Relaxed structures: ZrTi2Nb6

In ZrTi2Nb6, every Nb atom was replaced by V or Ta. Each began in the structure of ZrTi2Nb6, and the atoms and the lattice relaxed within its symmetry.

ZrTi2Nb6 (C2/m), relaxed in SOGGA11 (VASP) (doubtful: it relaxed to a cell whose proportions differ from the given one's by over 8%):
{"group": "C2/m", "cell": {"a": 10.039, "b": 4.429, "c": 7.642, "beta": 103.43}, "sites": [["Nb", "4i", 0.0682, 0.5, 0.3437], ["Nb", "4i", 0.178, 0.5, 0.9944], ["Nb", "4i", 0.2135, 0, 0.3389], ["Ti", "4i", 0.1096, 0, 0.6626], ["Zr", "2a", 0, 0, 0]]}

ZrTi2Nb6 (C2/m), relaxed in HSE06 (our DFT code):
{"group": "C2/m", "cell": {"a": 9.904, "b": 4.643, "c": 7.358, "beta": 104.21}, "sites": [["Nb", "4i", 0.0652, 0.5, 0.3435], ["Nb", "4i", 0.1763, 0.5, 0.9895], ["Nb", "4i", 0.2171, 0, 0.3403], ["Ti", "4i", 0.1142, 0, 0.6628], ["Zr", "2a", 0, 0, 0]]}

ZrTi2Nb6 (C2/m), relaxed in HISS (our DFT code):
{"group": "C2/m", "cell": {"a": 9.935, "b": 4.675, "c": 7.326, "beta": 104.64}, "sites": [["Nb", "4i", 0.0651, 0.5, 0.3427], ["Nb", "4i", 0.1759, 0.5, 0.9871], ["Nb", "4i", 0.2179, 0, 0.3431], ["Ti", "4i", 0.1139, 0, 0.6643], ["Zr", "2a", 0, 0, 0]]}

ZrTi2V6 (C2/m), relaxed in SOGGA11 (VASP):
{"group": "C2/m", "cell": {"a": 9.602, "b": 4.458, "c": 6.974, "beta": 105.01}, "sites": [["Ti", "4i", 0.1223, 0, 0.662], ["V", "4i", 0.0614, 0.5, 0.3438], ["V", "4i", 0.1753, 0.5, 0.9845], ["V", "4i", 0.2268, 0, 0.3421], ["Zr", "2a", 0, 0, 0]]}

ZrTi2Ta6 (C2/m), relaxed in SOGGA11 (VASP):
{"group": "C2/m", "cell": {"a": 10.091, "b": 4.736, "c": 7.326, "beta": 103.63}, "sites": [["Ta", "4i", 0.0605, 0.5, 0.3371], ["Ta", "4i", 0.1726, 0.5, 0.9934], ["Ta", "4i", 0.2248, 0, 0.3398], ["Ti", "4i", 0.1155, 0, 0.6621], ["Zr", "2a", 0, 0, 0]]}

ZrTi2Ta6 (C2/m), relaxed in r2SCAN (our DFT code):
{"group": "C2/m", "cell": {"a": 10.003, "b": 4.689, "c": 7.222, "beta": 103.27}, "sites": [["Ta", "4i", 0.0585, 0.5, 0.3357], ["Ta", "4i", 0.1723, 0.5, 0.9953], ["Ta", "4i", 0.2276, 0, 0.3405], ["Ti", "4i", 0.1158, 0, 0.6602], ["Zr", "2a", 0, 0, 0]]}

ZrTi2Ta6 (C2/m), relaxed in HSE06 (our DFT code):
{"group": "C2/m", "cell": {"a": 9.99, "b": 4.685, "c": 7.274, "beta": 103.58}, "sites": [["Ta", "4i", 0.0601, 0.5, 0.3365], ["Ta", "4i", 0.1751, 0.5, 0.9929], ["Ta", "4i", 0.2219, 0, 0.3438], ["Ti", "4i", 0.1138, 0, 0.6638], ["Zr", "2a", 0, 0, 0]]}

ZrTi2Ta6 (C2/m), relaxed in HISS (our DFT code):
{"group": "C2/m", "cell": {"a": 10.079, "b": 4.686, "c": 7.24, "beta": 103.57}, "sites": [["Ta", "4i", 0.0579, 0.5, 0.3336], ["Ta", "4i", 0.1737, 0.5, 0.9884], ["Ta", "4i", 0.2236, 0, 0.3507], ["Ti", "4i", 0.1121, 0, 0.6691], ["Zr", "2a", 0, 0, 0]]}

ZrTi2V6 (C2/m), held on the lattice of ZrTi2Nb6, relaxed in PBEsol (our DFT code):
{"group": "C2/m", "cell": {"a": 9.883, "b": 4.614, "c": 7.187, "beta": 103.36}, "sites": [["Ti", "4i", 0.1235, 0, 0.6509], ["V", "4i", 0.0617, 0.5, 0.3643], ["V", "4i", 0.1922, 0.5, 0.9804], ["V", "4i", 0.2344, 0, 0.3499], ["Zr", "2a", 0, 0, 0]]}

ZrTi2V6 (C2/m), held on the lattice of ZrTi2Nb6, relaxed in SOGGA11 (VASP) (doubtful: it relaxed to a cell whose proportions differ from the given one's by over 8%):
{"group": "C2/m", "cell": {"a": 10.039, "b": 4.43, "c": 7.64, "beta": 103.4}, "sites": [["Ti", "4i", 0.1118, 0, 0.658], ["V", "4i", 0.0717, 0.5, 0.3593], ["V", "4i", 0.1935, 0.5, 0.9905], ["V", "4i", 0.2149, 0, 0.3513], ["Zr", "2a", 0, 0, 0]]}

ZrTi2V6 (C2/m), held on the lattice of ZrTi2Nb6, relaxed in r2SCAN (our DFT code):
{"group": "C2/m", "cell": {"a": 9.969, "b": 4.658, "c": 7.307, "beta": 103.61}, "sites": [["Ti", "4i", 0.1244, 0, 0.6511], ["V", "4i", 0.0618, 0.5, 0.3658], ["V", "4i", 0.1926, 0.5, 0.9761], ["V", "4i", 0.235, 0, 0.3523], ["Zr", "2a", 0, 0, 0]]}

ZrTi2V6 (C2/m), held on the lattice of ZrTi2Nb6, relaxed in HSE06 (our DFT code):
{"group": "C2/m", "cell": {"a": 9.907, "b": 4.64, "c": 7.359, "beta": 104.14}, "sites": [["Ti", "4i", 0.129, 0, 0.6491], ["V", "4i", 0.0628, 0.5, 0.3733], ["V", "4i", 0.1947, 0.5, 0.973], ["V", "4i", 0.2397, 0, 0.3504], ["Zr", "2a", 0, 0, 0]]}

ZrTi2V6 (C2/m), held on the lattice of ZrTi2Nb6, relaxed in HISS (our DFT code):
{"group": "C2/m", "cell": {"a": 9.939, "b": 4.676, "c": 7.323, "beta": 104.68}, "sites": [["Ti", "4i", 0.1437, 0, 0.6491], ["V", "4i", 0.0418, 0.5, 0.3765], ["V", "4i", 0.1974, 0.5, 0.9812], ["V", "4i", 0.2496, 0.5, 0.6727], ["Zr", "2a", 0, 0, 0]]}
